Relaxed structures: Ni2AuAlSb2

In Ni2AuAlSb2, one Sb atom in 8 (4-fold site) was replaced by Sn or Pb. All runs used one cell of 24 atoms, in which the atoms and the lattice relaxed.

Sn substituting for Sb (4-fold site) in Ni2AuAlSb2 (R3m), 1 in 8, relaxed in PBEsol (VASP):
{"group": "R3m", "cell": {"a": 8.336, "c": 20.934}, "sites": [["Al", "3a", 0, 0, 0.6252], ["Al", "9b", 0.0011, 0.5006, 0.6247], ["Au", "3a", 0, 0, 0.1196], ["Au", "9b", 0.1699, 0.3398, 0.4561], ["Ni", "3a", 0, 0, 0.5068], ["Ni", "3a", 0, 0, 0.9943], ["Ni", "9b", 0.0003, 0.5002, 0.9951], ["Ni", "9b", 0.1702, 0.3405, 0.8406], ["Sb", "3a", 0, 0, 0.3772], ["Sb", "9b", 0.0006, 0.5003, 0.3763], ["Sb", "9b", 0.1672, 0.3344, 0.2085], ["Sn", "3a", 0, 0, 0.8729]]}

Pb substituting for Sb (4-fold site) in Ni2AuAlSb2 (R3m), 1 in 8, relaxed in PBEsol (VASP):
{"group": "R3m", "cell": {"a": 8.359, "c": 21.017}, "sites": [["Al", "3a", 0, 0, 0.3742], ["Al", "9b", 0.0011, 0.5005, 0.3749], ["Au", "3a", 0, 0, 0.8806], ["Au", "9b", 0.1667, 0.3335, 0.2114], ["Ni", "3a", 0, 0, 0.0038], ["Ni", "3a", 0, 0, 0.4916], ["Ni", "9b", 0, 0.5, 0.005], ["Ni", "9b", 0.0121, 0.5061, 0.4936], ["Pb", "3a", 0, 0, 0.1277], ["Sb", "3a", 0, 0, 0.6232], ["Sb", "9b", 0.0015, 0.5007, 0.1245], ["Sb", "9b", 0.1674, 0.3348, 0.9569]]}
